Orthorhombic Y3InS6 from first principles

This crystal was modelled from Bi3InS6 (Cmc21) by replacing Bi by Y.

The geometry is from r2SCAN (VASP, 450 eV cutoff) under symmetry constraints. Single-point runs followed with the hybrid HSE06 (VASP). Values from PBEsol (VASP) follow a separate relaxation.

Computing times, on virtual CPUs of a shared Intel Xeon server
Method | k-points | One run
r2SCAN (VASP) | 2×2×3 | not given
r2SCAN (GPAW) | 2×2×3 | 26 min on 8 CPUs
PBEsol (VASP) | 2×2×3 | not given
mBJ (VASP) | 2×2×3 | not given
HSE06 (VASP) | 1×1×2 | not given
HSEsol (VASP) | 1×1×2 | not given
One run is the wall time to compute the 20-atom cell from scratch, at fixed geometry with those k-points, plus any analysis of its bands, orbitals and charges, which differs between methods.

The HSE06 k-mesh misses a band edge, which was reached by a step of 0.08 eV along the r2SCAN bands. The formation energy's elemental references include the S8 molecule.

The crystal is orthorhombic (Cmc21). Its primitive cell in extended XYZ format, in Å:
20
Lattice="5.3595 -6.692 0 5.3595 6.692 0 0 0 6.5904" pbc="T T T"
S 5.36 -2.937 4.832
S 5.36 2.937 1.537
S 5.36 -0.456 1.772
S 5.36 0.456 5.067
S 1.744 0.416 5.127
S 8.975 -0.416 1.831
S 8.975 0.416 5.127
S 1.744 -0.416 1.831
S 7.202 -3.643 2
S 3.517 3.643 5.296
S 3.517 -3.643 2
S 7.202 3.643 5.296
In 5.36 -2.697 0.657
In 5.36 2.697 3.952
Y 5.36 -5.407 3.207
Y 5.36 5.407 6.502
Y 7.359 -1.326 3.776
Y 3.361 1.326 0.481
Y 3.361 -1.326 3.776
Y 7.359 1.326 0.481

Band gap (eV): r2SCAN gives 2.46, HSE06 gives 3.11, PBEsol gives 1.90
Formation energy (eV/atom): r2SCAN gives −2.002, PBEsol gives −1.753
Volume per atom (Å³): r2SCAN gives 23.64, PBEsol gives 22.76

In r2SCAN the gap is indirect; the valence edge is mainly S p; the conduction edge is mainly Y d and In s.

At 0 K, the machine-learned potential PET-MAD-S 1.6 finds no imaginary vibration in a supercell of 40 atoms.